Relaxed structures: PdAu

In PdAu, one Au atom in 18 was replaced by Cu or Zn. All runs used one cell of 36 atoms, in which the atoms and the lattice relaxed.

PdAu (C2/m), relaxed in r2SCAN+SOC:
{"group": "C2/m", "cell": {"a": 9.405, "b": 2.844, "c": 4.893, "beta": 100.3}, "sites": [["Au", "4i", 0.1235, 0.5, 0.8681], ["Pd", "4i", 0.1262, 0, 0.3735]]}

PdAu (C2/m), relaxed in HSE06:
{"group": "C2/m", "cell": {"a": 9.447, "b": 2.858, "c": 4.89, "beta": 100.68}, "sites": [["Au", "4i", 0.1234, 0.5, 0.8675], ["Pd", "4i", 0.1263, 0, 0.3724]]}

Cu substituting for Au in PdAu (C2/m), 1 in 18, relaxed in r2SCAN:
36
Lattice="5.5704 4.2657 -4.8068 -5.5704 4.2657 4.8068 8.517 0 4.7996" pbc="T T T"
Pd 6.476 4.266 -3.027
Pd 3.837 4.266 -1.787
Au 1.305 1.402 -0.611
Au 5.974 2.845 -0.645
Au 1.277 4.266 -0.627
Au 10.671 4.266 -0.636
Au 5.974 5.687 -0.645
Au 1.305 7.13 -0.611
Au 3.423 2.802 0.631
Au 8.123 4.266 0.626
Au 3.423 5.73 0.631
Pd 5.524 1.398 1.775
Pd 0.861 2.845 1.804
Pd 10.253 2.838 1.799
Pd 5.549 4.266 1.782
Pd 0.861 5.686 1.804
Pd 10.253 5.693 1.799
Pd 5.524 7.133 1.775
Pd 2.973 1.394 2.964
Pd 7.656 2.838 3.005
Pd -1.744 2.863 3.039
Pd 2.952 4.266 2.995
Pd -1.744 5.668 3.039
Pd 7.656 5.694 3.005
Pd 2.973 7.138 2.964
Au 5.09 2.84 4.158
Au 0.349 4.266 4.192
Au 5.09 5.691 4.158
Au 7.252 1.422 5.446
Au 2.539 2.844 5.427
Cu -2.147 4.266 5.44
Au 7.239 4.266 5.44
Au 2.539 5.687 5.427
Au 7.252 7.109 5.446
Pd 4.678 4.266 6.599
Pd 2.088 4.266 7.812

Cu substituting for Au in PdAu (C2/m), 1 in 18, relaxed in PBEsol:
36
Lattice="5.5036 4.2156 -4.7698 -5.5036 4.2156 4.7698 8.4368 0 4.7879" pbc="T T T"
Pd 6.399 4.216 -2.993
Pd 3.796 4.216 -1.776
Au 1.288 1.387 -0.602
Au 5.91 2.811 -0.626
Au 1.263 4.216 -0.617
Au 10.558 4.216 -0.609
Au 5.91 5.62 -0.626
Au 1.288 7.044 -0.602
Au 3.389 2.772 0.629
Au 8.039 4.216 0.632
Au 3.389 5.66 0.629
Pd 5.472 1.384 1.782
Pd 0.855 2.812 1.8
Pd 10.148 2.805 1.812
Pd 5.494 4.216 1.788
Pd 0.855 5.619 1.8
Pd 10.148 5.626 1.812
Pd 5.472 7.047 1.782
Pd 2.947 1.38 2.95
Pd -1.719 2.828 3.011
Pd 7.583 2.805 2.996
Pd 2.927 4.216 2.979
Pd -1.719 5.603 3.011
Pd 7.583 5.626 2.996
Pd 2.947 7.051 2.95
Au 5.045 2.807 4.149
Au 5.045 5.624 4.149
Au 0.353 4.216 4.173
Au 7.186 1.406 5.423
Au 2.523 2.811 5.396
Cu -2.116 4.216 5.4
Au 7.174 4.216 5.418
Au 2.523 5.621 5.396
Au 7.186 7.026 5.423
Pd 4.64 4.216 6.576
Pd 2.082 4.216 7.766

Cu substituting for Au in PdAu (C2/m), 1 in 18, relaxed in HSE06:
36
Lattice="5.5957 4.2761 -4.8099 -5.5957 4.2761 4.8099 8.529 0 4.7716" pbc="T T T"
Pd 6.491 4.276 -3.039
Pd 3.852 4.276 -1.787
Au 5.991 2.85 -0.656
Au 10.701 4.276 -0.662
Au 5.991 5.702 -0.656
Au 1.307 1.408 -0.618
Au 1.282 4.276 -0.631
Au 1.307 7.144 -0.618
Au 3.428 2.816 0.624
Au 8.141 4.276 0.607
Au 3.428 5.736 0.624
Pd 5.537 1.405 1.754
Pd 10.276 2.846 1.766
Pd 0.859 2.85 1.791
Pd 5.56 4.276 1.762
Pd 0.859 5.702 1.791
Pd 10.276 5.706 1.766
Pd 5.537 7.147 1.754
Pd 2.972 1.402 2.964
Pd 7.671 2.846 2.988
Pd -1.753 2.869 3.042
Pd 2.956 4.276 2.99
Pd -1.753 5.684 3.042
Pd 7.671 5.707 2.988
Pd 2.972 7.15 2.964
Au 5.096 2.847 4.139
Au 5.096 5.705 4.139
Au 0.355 4.276 4.176
Au 7.257 1.425 5.419
Au 2.534 2.851 5.413
Cu -2.164 4.276 5.436
Au 7.245 4.276 5.415
Au 2.534 5.701 5.413
Au 7.257 7.127 5.419
Pd 4.676 4.276 6.571
Pd 2.077 4.276 7.798

Zn substituting for Au in PdAu (C2/m), 1 in 18, relaxed in r2SCAN:
36
Lattice="5.5828 4.2881 -4.7985 -5.5828 4.2881 4.7985 8.5157 0 4.7677" pbc="T T T"
Pd 6.488 4.288 -3.04
Pd 3.843 4.288 -1.788
Au 5.982 2.862 -0.656
Au 10.679 4.288 -0.656
Au 5.982 5.714 -0.656
Au 1.293 1.414 -0.622
Au 1.271 4.288 -0.634
Au 1.293 7.162 -0.622
Au 3.42 2.836 0.622
Au 8.128 4.288 0.61
Au 3.42 5.74 0.622
Pd 5.523 1.407 1.748
Pd 5.523 7.169 1.748
Pd 0.858 2.859 1.79
Pd 10.26 2.854 1.771
Pd 5.553 4.288 1.765
Pd 0.858 5.718 1.79
Pd 10.26 5.722 1.771
Pd 2.97 1.405 2.948
Pd 2.97 7.171 2.948
Pd 7.652 2.855 2.982
Pd 2.954 4.288 2.984
Pd 7.652 5.722 2.982
Pd -1.752 2.885 3.052
Pd -1.752 5.692 3.052
Au 5.088 2.855 4.133
Au 5.088 5.721 4.133
Au 0.369 4.288 4.161
Au 7.245 1.431 5.417
Au 2.537 2.858 5.408
Au 7.235 4.288 5.416
Au 2.537 5.718 5.408
Au 7.245 7.145 5.417
Zn -2.137 4.288 5.471
Pd 4.674 4.288 6.566
Pd 2.069 4.288 7.78

Zn substituting for Au in PdAu (C2/m), 1 in 18, relaxed in PBEsol:
36
Lattice="5.5135 4.2337 -4.7627 -5.5135 4.2337 4.7627 8.4399 0 4.7669" pbc="T T T"
Pd 6.408 4.234 -3
Pd 3.8 4.234 -1.776
Au 1.278 1.398 -0.611
Au 5.917 2.824 -0.632
Au 1.259 4.234 -0.622
Au 10.567 4.234 -0.623
Au 5.917 5.643 -0.632
Au 1.278 7.069 -0.611
Au 3.388 2.799 0.623
Au 8.045 4.234 0.623
Au 3.388 5.668 0.623
Pd 5.476 1.393 1.764
Pd 0.854 2.822 1.789
Pd 10.157 2.819 1.793
Pd 5.5 4.234 1.777
Pd 0.854 5.645 1.789
Pd 10.157 5.649 1.793
Pd 5.476 7.074 1.764
Pd 2.945 1.391 2.943
Pd 2.945 7.076 2.943
Pd -1.725 2.843 3.019
Pd 7.583 2.819 2.982
Pd 2.932 4.234 2.972
Pd -1.725 5.624 3.019
Pd 7.583 5.649 2.982
Au 5.047 2.82 4.133
Au 0.373 4.234 4.149
Au 5.047 5.648 4.133
Au 7.184 1.413 5.403
Au 2.524 2.822 5.384
Zn -2.106 4.234 5.426
Au 7.175 4.234 5.402
Au 2.524 5.645 5.384
Au 7.184 7.055 5.403
Pd 4.642 4.234 6.554
Pd 2.07 4.234 7.744

Zn substituting for Au in PdAu (C2/m), 1 in 18, relaxed in r2SCAN+SOC:
36
Lattice="5.5651 4.274 -4.7936 -5.5651 4.274 4.7936 8.5026 0 4.7791" pbc="T T T"
Pd 6.466 4.274 -3.032
Pd 3.837 4.274 -1.784
Au 1.292 1.41 -0.618
Au 5.97 2.852 -0.646
Au 1.271 4.274 -0.63
Au 10.656 4.274 -0.643
Au 5.97 5.696 -0.646
Au 1.292 7.138 -0.618
Au 3.411 2.827 0.623
Au 8.109 4.274 0.617
Au 3.411 5.721 0.623
Pd 5.512 1.404 1.755
Pd 0.855 2.849 1.791
Pd 10.237 2.845 1.783
Pd 5.54 4.274 1.772
Pd 0.855 5.699 1.791
Pd 10.237 5.703 1.783
Pd 5.512 7.144 1.755
Pd 2.968 1.403 2.955
Pd 7.642 2.845 2.992
Pd -1.741 2.873 3.05
Pd 2.954 4.274 2.989
Pd -1.741 5.675 3.05
Pd 7.642 5.703 2.992
Pd 2.968 7.145 2.955
Au 5.084 2.846 4.144
Au 5.084 5.702 4.144
Au 0.377 4.274 4.165
Au 7.233 1.426 5.423
Au 2.536 2.849 5.41
Au 7.223 4.274 5.422
Au 2.536 5.699 5.41
Au 7.233 7.122 5.423
Zn -2.129 4.274 5.466
Pd 4.67 4.274 6.574
Pd 2.077 4.274 7.786

Zn substituting for Au in PdAu (C2/m), 1 in 18, relaxed in HSE06:
36
Lattice="5.6173 4.2981 -4.8052 -5.6173 4.2981 4.8052 8.5263 0 4.7255" pbc="T T T"
Pd 6.515 4.298 -3.06
Pd 3.864 4.298 -1.792
Au 6.006 2.869 -0.676
Au 10.717 4.298 -0.693
Au 6.006 5.727 -0.676
Au 1.297 1.42 -0.629
Au 1.277 4.298 -0.639
Au 1.297 7.177 -0.629
Au 3.425 2.852 0.609
Au 8.152 4.298 0.58
Au 3.425 5.745 0.609
Pd 5.532 1.411 1.715
Pd 10.287 2.861 1.724
Pd 5.565 4.298 1.734
Pd 10.287 5.736 1.724
Pd 5.532 7.185 1.715
Pd 0.853 2.865 1.774
Pd 0.853 5.732 1.774
Pd 2.97 1.411 2.937
Pd 2.97 7.185 2.937
Pd 7.665 2.862 2.953
Pd 2.958 4.298 2.973
Pd 7.665 5.734 2.953
Pd -1.766 2.893 3.062
Pd -1.766 5.704 3.062
Au 5.092 2.862 4.104
Au 0.373 4.298 4.141
Au 5.092 5.734 4.104
Au 7.247 1.435 5.379
Au 2.526 2.865 5.387
Au 7.236 4.298 5.379
Au 2.526 5.732 5.387
Au 7.247 7.161 5.379
Zn -2.161 4.298 5.471
Pd 4.666 4.298 6.527
Pd 2.047 4.298 7.759
